Tetragonal NiAuZn2 from first principles

The starting structure is that of NiZn (Pm-3m), with 1/2 of the Ni replaced by Au in one ordered arrangement.

PBE: plane-wave DFT (VASP), gave the structure
MACE-MPA-0: machine-learned potential, relaxed for itself

Computing times, on virtual CPUs of a shared server
Method | k-points | One run
PBE (VASP) | 10×10×10 | not given
r2SCAN (GPAW) | 10×10×10 | 10 min on 8 CPUs
MACE-MPA-0 | n/a | under 1 s on 1 CPU
One run is the wall time to compute the 4-atom cell from scratch, at fixed geometry with those k-points, plus any analysis of its bands, orbitals and charges, which differs between methods.

The density of states is a broadened average over interpolated bands, and can be 20% or more from the value at the Fermi level itself. The properties listed below are for a state with no moment on Ni.

The crystal is tetragonal (P4/mmm). Its primitive cell in POSCAR format:
NiAuZn2
1.0
3.8615 0 0
0 3.8615 0
0 0 3.7899
Ni Zn Au
1 2 1
Direct
0.5 0.5 0
0.5 0 0.5
0 0.5 0.5
0 0 0

Property | Method and value
Formation energy (eV/atom) | PBE gives −0.204, MACE-MPA-0 gives −0.202
Volume per atom (Å³) | PBE gives 14.13, MACE-MPA-0 gives 14.12
Bulk modulus (GPa) | MACE-MPA-0 gives 128
Density of states within 0.4 eV of E_F (states/eV per atom) | PBE gives 0.38

It has no band gap in PBE.

At 0 K, PBE finds no imaginary vibration at the zone centre.